Relaxed structures: GaAs

In GaAs, a fraction x of the As atoms was replaced by N. Every composition used one cell of 8 atoms with 4 of these sites, and the atoms and the lattice relaxed.

GaAs (F-43m), relaxed in MS-B86bl (VASP):
{"group": "F-43m", "cell": {"a": 5.729}, "sites": [["As", "4c", 0.25, 0.25, 0.25], ["Ga", "4a", 0, 0, 0]]}

Ga4As3N (P-43m), relaxed in r2SCAN (VASP):
{"group": "P-43m", "cell": {"a": 5.378}, "sites": [["As", "3c", 0, 0.5, 0.5], ["Ga", "4e", 0.2228, 0.2228, 0.7772], ["N", "1a", 0, 0, 0]]}

Ga4As3N (P-43m), relaxed in MS-B86bl (VASP):
{"group": "P-43m", "cell": {"a": 5.413}, "sites": [["As", "3c", 0, 0.5, 0.5], ["Ga", "4e", 0.2214, 0.2214, 0.7786], ["N", "1a", 0, 0, 0]]}

Ga2AsN (P-4m2), relaxed in MS-B86bl (VASP):
{"group": "P-4m2", "cell": {"a": 3.616, "c": 5.102}, "sites": [["As", "1a", 0, 0, 0], ["Ga", "2g", 0, 0.5, 0.3016], ["N", "1c", 0.5, 0.5, 0.5]]}

Ga4AsN3 (P-43m), relaxed in r2SCAN (VASP):
{"group": "P-43m", "cell": {"a": 4.808}, "sites": [["As", "1b", 0.5, 0.5, 0.5], ["Ga", "4e", 0.2272, 0.2272, 0.2272], ["N", "3d", 0, 0, 0.5]]}

Ga4AsN3 (P-43m), relaxed in MS-B86bl (VASP):
{"group": "P-43m", "cell": {"a": 4.83}, "sites": [["As", "1b", 0.5, 0.5, 0.5], ["Ga", "4e", 0.2258, 0.2258, 0.2258], ["N", "3d", 0, 0, 0.5]]}

GaN (F-43m), relaxed in MS-B86bl (VASP):
{"group": "F-43m", "cell": {"a": 4.521}, "sites": [["Ga", "4a", 0, 0, 0], ["N", "4c", 0.25, 0.25, 0.25]]}
